Relaxed structures: ZrO2

In ZrO2 at 2 GPa, every Zr atom was replaced by Ti, Sn or Hf. Each began in the structure of ZrO2, and the atoms and the lattice relaxed at 2 GPa within its symmetry.

TiO2 (P42/nmc), at 2 GPa, relaxed in PBE (VASP):
{"group": "P4_2/nmc", "origin": 2, "cell": {"a": 3.387, "c": 5.244}, "sites": [["O", "4d", 0.25, 0.25, 0.0876], ["Ti", "2b", 0.25, 0.75, 0.75]]}

SnO2 (P42/nmc), at 2 GPa, relaxed in PBE (VASP):
{"group": "P4_2/nmc", "origin": 2, "cell": {"a": 3.587, "c": 5.469}, "sites": [["O", "4d", 0.25, 0.25, 0.0694], ["Sn", "2b", 0.25, 0.75, 0.75]]}
